Relaxed structures: Li

Superlattices of Li and Au were built with (001) interfaces. Each has n planes of Li and then n of Au, and n was varied. Each stands free: its atoms and lattice relaxed, so the two kinds of layer share one in-plane lattice. The two pure crystals are given unstrained, in the same structure.

Li (Im-3m), relaxed in AM05 (Quantum ESPRESSO):
{"group": "Im-3m", "cell": {"a": 3.46}, "sites": [["Li", "2a", 0, 0, 0]]}

Li (Im-3m), relaxed in vdW-DF2 (VASP):
{"group": "Im-3m", "cell": {"a": 3.385}, "sites": [["Li", "2a", 0, 0, 0]]}

LiAu (Pm-3m), 1 + 1 superlattice, unstable to distortion according to a learned potential, relaxed in r2SCAN (our DFT code):
{"group": "Pm-3m", "cell": {"a": 3.093}, "sites": [["Au", "1a", 0, 0, 0], ["Li", "1b", 0.5, 0.5, 0.5]]}

LiAu (Pm-3m), 1 + 1 superlattice, unstable to distortion according to a learned potential, relaxed in PBEsol (our DFT code):
{"group": "Pm-3m", "cell": {"a": 3.06}, "sites": [["Au", "1a", 0, 0, 0], ["Li", "1b", 0.5, 0.5, 0.5]]}

LiAu (Pm-3m), 1 + 1 superlattice, unstable to distortion according to a learned potential, relaxed in AM05 (Quantum ESPRESSO):
{"group": "Pm-3m", "cell": {"a": 3.066}, "sites": [["Au", "1a", 0, 0, 0], ["Li", "1b", 0.5, 0.5, 0.5]]}

LiAu (Pm-3m), 1 + 1 superlattice, unstable to distortion according to a learned potential, relaxed in vdW-DF2 (VASP):
{"group": "Pm-3m", "cell": {"a": 3.254}, "sites": [["Au", "1a", 0, 0, 0], ["Li", "1b", 0.5, 0.5, 0.5]]}

LiAu (Pm-3m), 1 + 1 superlattice, unstable to distortion according to a learned potential, relaxed in SCAN (GPAW):
{"group": "Pm-3m", "cell": {"a": 3.081}, "sites": [["Au", "1a", 0, 0, 0], ["Li", "1b", 0.5, 0.5, 0.5]]}

LiAu (P4/nmm), 2 + 2 superlattice, unstable to distortion according to a learned potential, relaxed in r2SCAN (our DFT code):
{"group": "P4/nmm", "origin": 2, "cell": {"a": 3.37, "c": 5.636}, "sites": [["Au", "2c", 0.25, 0.25, 0.3464], ["Li", "2c", 0.25, 0.25, 0.8595]]}

LiAu (P4/nmm), 2 + 2 superlattice, unstable to distortion according to a learned potential, relaxed in PBEsol (our DFT code):
{"group": "P4/nmm", "origin": 2, "cell": {"a": 3.325, "c": 5.601}, "sites": [["Au", "2c", 0.25, 0.25, 0.3519], ["Li", "2c", 0.25, 0.25, 0.8618]]}

LiAu (P4/nmm), 2 + 2 superlattice, unstable to distortion according to a learned potential, relaxed in AM05 (Quantum ESPRESSO):
{"group": "P4/nmm", "origin": 2, "cell": {"a": 3.33, "c": 5.619}, "sites": [["Au", "2c", 0.25, 0.25, 0.3528], ["Li", "2c", 0.25, 0.25, 0.861]]}

LiAu (P4/nmm), 2 + 2 superlattice, unstable to distortion according to a learned potential, relaxed in vdW-DF2 (VASP) (doubtful: it relaxed to a cell whose proportions differ from the given one's by over 8%):
{"group": "P4/nmm", "origin": 2, "cell": {"a": 3.714, "c": 5.631}, "sites": [["Au", "2c", 0.25, 0.25, 0.3106], ["Li", "2c", 0.25, 0.25, 0.8293]]}

LiAu (P4/nmm), 2 + 2 superlattice, unstable to distortion according to a learned potential, relaxed in SCAN (GPAW):
{"group": "P4/nmm", "origin": 2, "cell": {"a": 3.368, "c": 5.596}, "sites": [["Au", "2c", 0.25, 0.25, 0.3468], ["Li", "2c", 0.25, 0.25, 0.8588]]}

LiAu (P4/mmm), 3 + 3 superlattice, unstable to distortion according to a learned potential, relaxed in r2SCAN (our DFT code):
{"group": "P4/mmm", "cell": {"a": 3.43, "c": 8.599}, "sites": [["Au", "1d", 0.5, 0.5, 0.5], ["Au", "2g", 0, 0, 0.3126], ["Li", "1a", 0, 0, 0], ["Li", "2h", 0.5, 0.5, 0.1984]]}

LiAu (P4/mmm), 3 + 3 superlattice, unstable to distortion according to a learned potential, relaxed in PBEsol (our DFT code):
{"group": "P4/mmm", "cell": {"a": 3.386, "c": 8.555}, "sites": [["Au", "1d", 0.5, 0.5, 0.5], ["Au", "2g", 0, 0, 0.3166], ["Li", "1a", 0, 0, 0], ["Li", "2h", 0.5, 0.5, 0.1956]]}

LiAu (P4/mmm), 3 + 3 superlattice, unstable to distortion according to a learned potential, relaxed in AM05 (Quantum ESPRESSO):
{"group": "P4/mmm", "cell": {"a": 3.386, "c": 8.599}, "sites": [["Au", "1d", 0.5, 0.5, 0.5], ["Au", "2g", 0, 0, 0.3189], ["Li", "1a", 0, 0, 0], ["Li", "2h", 0.5, 0.5, 0.1956]]}

LiAu (P4/mmm), 3 + 3 superlattice, unstable to distortion according to a learned potential, relaxed in vdW-DF2 (VASP):
{"group": "P4/mmm", "cell": {"a": 3.689, "c": 9.089}, "sites": [["Au", "1d", 0.5, 0.5, 0.5], ["Au", "2g", 0, 0, 0.2753], ["Li", "1a", 0, 0, 0], ["Li", "2h", 0.5, 0.5, 0.2186]]}

LiAu (P4/mmm), 3 + 3 superlattice, unstable to distortion according to a learned potential, relaxed in SCAN (GPAW):
{"group": "P4/mmm", "cell": {"a": 3.425, "c": 8.521}, "sites": [["Au", "1d", 0.5, 0.5, 0.5], ["Au", "2g", 0, 0, 0.3114], ["Li", "1a", 0, 0, 0], ["Li", "2h", 0.5, 0.5, 0.1982]]}

LiAu (P4/nmm), 4 + 4 superlattice, unstable to distortion according to a learned potential, relaxed in r2SCAN (our DFT code):
{"group": "P4/nmm", "origin": 2, "cell": {"a": 3.414, "c": 12.142}, "sites": [["Au", "2c", 0.25, 0.25, 0.3055], ["Au", "2c", 0.25, 0.25, 0.5602], ["Li", "2c", 0.25, 0.25, 0.0851], ["Li", "2c", 0.25, 0.25, 0.7813]]}

LiAu (P4/nmm), 4 + 4 superlattice, unstable to distortion according to a learned potential, relaxed in PBEsol (our DFT code):
{"group": "P4/nmm", "origin": 2, "cell": {"a": 3.368, "c": 12.037}, "sites": [["Au", "2c", 0.25, 0.25, 0.307], ["Au", "2c", 0.25, 0.25, 0.5611], ["Li", "2c", 0.25, 0.25, 0.0832], ["Li", "2c", 0.25, 0.25, 0.7844]]}

LiAu (P4/nmm), 4 + 4 superlattice, unstable to distortion according to a learned potential, relaxed in AM05 (Quantum ESPRESSO):
{"group": "P4/nmm", "origin": 2, "cell": {"a": 3.37, "c": 12.067}, "sites": [["Au", "2c", 0.25, 0.25, 0.3088], ["Au", "2c", 0.25, 0.25, 0.5608], ["Li", "2c", 0.25, 0.25, 0.083], ["Li", "2c", 0.25, 0.25, 0.7838]]}

LiAu (P4/nmm), 4 + 4 superlattice, unstable to distortion according to a learned potential, relaxed in vdW-DF2 (VASP):
{"group": "P4/nmm", "origin": 2, "cell": {"a": 3.648, "c": 12.461}, "sites": [["Au", "2c", 0.25, 0.25, 0.2855], ["Au", "2c", 0.25, 0.25, 0.5526], ["Li", "2c", 0.25, 0.25, 0.0808], ["Li", "2c", 0.25, 0.25, 0.7726]]}

LiAu (P4/nmm), 4 + 4 superlattice, unstable to distortion according to a learned potential, relaxed in SCAN (GPAW):
{"group": "P4/nmm", "origin": 2, "cell": {"a": 3.407, "c": 12.098}, "sites": [["Au", "2c", 0.25, 0.25, 0.3051], ["Au", "2c", 0.25, 0.25, 0.5601], ["Li", "2c", 0.25, 0.25, 0.0867], ["Li", "2c", 0.25, 0.25, 0.78]]}

Au (Im-3m), relaxed in AM05 (Quantum ESPRESSO):
{"group": "Im-3m", "cell": {"a": 3.237}, "sites": [["Au", "2a", 0, 0, 0]]}

Au (Im-3m), relaxed in vdW-DF2 (VASP):
{"group": "Im-3m", "cell": {"a": 3.451}, "sites": [["Au", "2a", 0, 0, 0]]}
